Relaxed structures: TiNb5W2C4

A uniaxial stress strained TiNb5W2C4 along [001]. Positive strain is tensile. Indices refer to the conventional cell of the ordered crystal (Pm). The atoms and the rest of the lattice relaxed, so that the only stress is the imposed one.

TiNb5W2C4 (Pm), -0.8% uniaxial strain along [001], relaxed in PBEsol (Quantum ESPRESSO):
{"group": "Pm", "cell": {"a": 4.857, "b": 3.064, "c": 10.596, "beta": 90.07}, "sites": [["C", "1a", 0.0109, 0, 0.6267], ["C", "1a", 0.4933, 0, 0.1234], ["C", "1b", 0.5123, 0.5, 0.8704], ["C", "1b", 0.9976, 0.5, 0.379], ["Nb", "1a", 0.2513, 0, 0.9504], ["Nb", "1a", 0.7378, 0, 0.2978], ["Nb", "1b", 0.2374, 0.5, 0.2057], ["Nb", "1b", 0.7483, 0.5, 0.5477], ["Nb", "1b", 0.7497, 0.5, 0.0423], ["Ti", "1a", 0.2411, 0, 0.4587], ["W", "1a", 0.7617, 0, 0.7922], ["W", "1b", 0.2587, 0.5, 0.7058]]}

TiNb5W2C4 (Pm), +0.8% uniaxial strain along [001], relaxed in PBEsol (Quantum ESPRESSO):
{"group": "Pm", "cell": {"a": 4.836, "b": 3.049, "c": 10.767, "beta": 90.05}, "sites": [["C", "1a", 0.0137, 0, 0.3732], ["C", "1a", 0.491, 0, 0.8765], ["C", "1b", 0.5139, 0.5, 0.1294], ["C", "1b", 0.9959, 0.5, 0.6209], ["Nb", "1a", 0.2516, 0, 0.0499], ["Nb", "1a", 0.7343, 0, 0.7018], ["Nb", "1b", 0.2334, 0.5, 0.7951], ["Nb", "1b", 0.7484, 0.5, 0.9574], ["Nb", "1b", 0.7507, 0.5, 0.4517], ["Ti", "1a", 0.2413, 0, 0.5423], ["W", "1a", 0.7642, 0, 0.2076], ["W", "1b", 0.2615, 0.5, 0.2941]]}

TiNb5W2C4 (Pm), +1.6% uniaxial strain along [001], relaxed in PBEsol (Quantum ESPRESSO):
{"group": "Pm", "cell": {"a": 4.825, "b": 3.043, "c": 10.853, "beta": 90.1}, "sites": [["C", "1a", 0.0148, 0, 0.3731], ["C", "1a", 0.4901, 0, 0.8765], ["C", "1b", 0.5146, 0.5, 0.1294], ["C", "1b", 0.9952, 0.5, 0.6208], ["Nb", "1a", 0.2517, 0, 0.05], ["Nb", "1a", 0.733, 0, 0.7016], ["Nb", "1b", 0.232, 0.5, 0.7955], ["Nb", "1b", 0.7479, 0.5, 0.9573], ["Nb", "1b", 0.7516, 0.5, 0.4514], ["Ti", "1a", 0.2414, 0, 0.5427], ["W", "1a", 0.7651, 0, 0.2076], ["W", "1b", 0.2626, 0.5, 0.294]]}

TiNb5W2C4 (Pm), +1.6% uniaxial strain along [001], other dimensions held, relaxed in PBEsol (Quantum ESPRESSO):
{"group": "Pm", "cell": {"a": 4.846, "b": 3.056, "c": 10.853, "beta": 90.0}, "sites": [["C", "1a", 0.0141, 0, 0.3728], ["C", "1a", 0.4905, 0, 0.8765], ["C", "1b", 0.5143, 0.5, 0.1296], ["C", "1b", 0.9954, 0.5, 0.6209], ["Nb", "1a", 0.2523, 0, 0.0501], ["Nb", "1a", 0.7342, 0, 0.7018], ["Nb", "1b", 0.2332, 0.5, 0.7954], ["Nb", "1b", 0.7474, 0.5, 0.9573], ["Nb", "1b", 0.7521, 0.5, 0.4514], ["Ti", "1a", 0.2405, 0, 0.5425], ["W", "1a", 0.7642, 0, 0.2076], ["W", "1b", 0.2616, 0.5, 0.2939]]}
